Li8Zn (I4/mmm)

This crystal was derived from Au8Ag (I4/mmm) by replacing Au by Li, then replacing Ag by Zn.

How was it computed?
The geometry is from r2SCAN (VASP, 520 eV cutoff) under symmetry constraints. Values from the machine-learned potential PET-OMat-S follow a separate relaxation.

Computing times, on virtual CPUs of a shared Intel Xeon server
Method | k-points | One run
r2SCAN (VASP) | 8×8×8 | not given
SCAN (GPAW) | 8×8×8 | 5.4 min on 2 CPUs
PET-OMat-S | n/a | under 1 s on 1 CPU
One run is the wall time to compute the 9-atom cell from scratch, at fixed geometry with those k-points, plus any analysis of its bands, orbitals and charges, which differs between methods.

Optical values are for the mean permittivity over polarisations, from direct transitions, broadened by 0.1 eV or more, and lack excitons, local fields and phonons. They have a k-mesh of their own (12×12×12), which can leave them a few per cent off. Free electrons have Gaussian fillings of 0.2 eV here, and an assumed damping of 0.1 eV. In tests on known metals, the reflectance of orange or red light was typically 5 points off, but up to 30 in coloured ones such as copper and gold. A good reflector's index mostly follows from the damping, and can be several times off. In tests on known crystals, the index and extinction at 193 nm were typically 0.1 off, and at times 0.6. The density of states is a broadened average over interpolated bands, and can be 20% or more from the value at the Fermi level itself. A review of the runs doubts the density of states from AM05 (SIESTA), r2SCAN (VASP) and SCAN (GPAW), as the k-mesh, or the interpolation on it, may be too coarse.

Where are the atoms?
Tetragonal, I4/mmm (No. 139), with a = 8.705 Å, c = 4.292 Å
Zn 2a (0, 0, 0)
Li 8h (0.343, 0.343, 0), 8i (0, 0.323, 0)

What does the calculation predict?
Formation energy (eV/atom): r2SCAN gives −0.041, PET-OMat-S gives −0.050
Volume per atom (Å³): r2SCAN gives 18.07, PET-OMat-S gives 18.26
Reflectance at 589 nm (%): r2SCAN gives 90.9
Refractive index at 589 nm: r2SCAN gives 0.28
Extinction coefficient at 193 nm: r2SCAN gives 0.97
Bulk modulus (GPa): PET-OMat-S gives 17
Density of states at E_F (states/eV per atom): r2SCAN gives 0.38
Highest phonon at Γ (cm⁻¹): PET-OMat-S gives 339

It has no band gap in r2SCAN, and the states at the Fermi level are mainly Zn p and Li p.

What is known of its stability?
At 0 K, local-orbital AM05 in the program SIESTA finds no imaginary vibration at the zone centre.